Crystal record: Ta2TiNb3W8Cr2 (Pm)

Ta2TiNb3W8Cr2 was built from TaNb2W4Mo (R-3m; itself made from TaW3 by substitution) by replacing Mo by Cr, then replacing 25% of the Nb by Ti in an ordered pattern.

Our DFT code relaxed the cell in r2SCAN, with our DFT code's soft PAW datasets, plane waves to 500 eV, Gaussian smearing of 0.1 eV. That geometry also served for the hybrid HSE06 (our DFT code) and the hybrid HISS+SOC (our DFT code). A copy was also relaxed with PBEsol (our DFT code).

Computing times, on virtual CPUs of a shared AMD EPYC server
Method | k-points | One run
r2SCAN (our DFT code) | 7×4×4 | 3.3 min on 1 CPU
r2SCAN (VASP) | 7×4×4 | not given
PBEsol (our DFT code) | 7×4×4 | 2.5 min on 1 CPU
r2SCAN (our DFT code, second run) | 7×4×4 | 1.7 min on 2 CPUs
HSE06 (our DFT code) | 7×4×4 | 2 min on 8 CPUs
HISS+SOC (our DFT code) | 7×4×4 | 16 min on 16 CPUs
One run is the wall time to compute the 16-atom cell from scratch, at fixed geometry with those k-points, plus any analysis of its bands, orbitals and charges, which differs between methods.

The properties listed below are for a state with no moment on Cr. HSE06 tends to make a metal's bands too wide and its moments too large, so a GGA is often nearer to measurement. HISS+SOC tends to make a metal's bands too wide and its moments too large, so a GGA is often nearer to measurement. HISS is a doubly range-separated hybrid on PBE, with exact exchange only at middle range. The density of states is a broadened average over interpolated bands, and can be 20% or more from the value at the Fermi level itself.

The crystal is monoclinic (Pm). Its primitive cell in extended XYZ format, in Å:
16
Lattice="-4.4926 0 0 0 -2.5929 7.299 0 7.7823 0.0013" pbc="T T T"
Ti -2.246 -1.299 6.288
Nb 0 2.598 6.312
Nb -2.246 6.498 0.986
Nb 0 2.582 0.967
Cr -2.246 6.481 3.651
Cr 0 2.599 3.644
Ta 0 5.191 7.297
Ta -2.246 3.891 0.005
W 0 5.206 4.523
W -2.246 1.279 4.514
W 0 0.004 5.422
W -2.246 3.888 5.42
W 0 0.006 2.804
W -2.246 3.887 2.804
W 0 5.188 1.882
W -2.246 1.299 1.885

Property | Method and value
Formation energy (eV/atom) | r2SCAN gives 0.046, PBEsol gives 0.000
Volume per atom (Å³) | r2SCAN gives 15.95, PBEsol gives 15.66
Density of states within 0.4 eV of E_F (states/eV per atom) | r2SCAN gives 0.73, HSE06 gives 0.62, PBEsol gives 0.73, HISS+SOC gives 0.60

It has no band gap in r2SCAN. It has none in HSE06 or HISS+SOC either.

At 0 K, PBEsol finds no imaginary vibration at the zone centre. In r2SCAN it is unstable against its elements.